Relaxed structures: ScTaO4

In ScTaO4 at 5 GPa, every Sc atom was replaced by Al or Ti. Each began in the structure of ScTaO4, and the atoms and the lattice relaxed at 5 GPa within its symmetry.

AlTaO4 (Cmc21), at 5 GPa, relaxed in PBEsol (VASP):
{"group": "Cmc2_1", "cell": {"a": 3.602, "b": 15.854, "c": 4.818}, "sites": [["Al", "4a", 0, 0.2407, 0.0047], ["O", "4a", 0, 0.1267, 0.89], ["O", "4a", 0, 0.2649, 0.3827], ["O", "4a", 0, 0.3516, 0.9263], ["O", "4a", 0, 0.488, 0.594], ["Ta", "4a", 0, 0.4103, 0.269]]}

TiTaO4 (Cmc21), at 5 GPa, spin-polarized, relaxed in PBEsol (VASP):
{"group": "Cmc2_1", "cell": {"a": 3.504, "b": 15.964, "c": 4.827}, "sites": [["O", "4a", 0, 0.0981, 0.8877], ["O", "4a", 0, 0.2977, 0.4537], ["O", "4a", 0, 0.3192, 0.9502], ["O", "4a", 0, 0.4722, 0.8871], ["Ta", "4a", 0, 0.4142, 0.2281], ["Ti", "4a", 0, 0.2114, 0.1598]]}
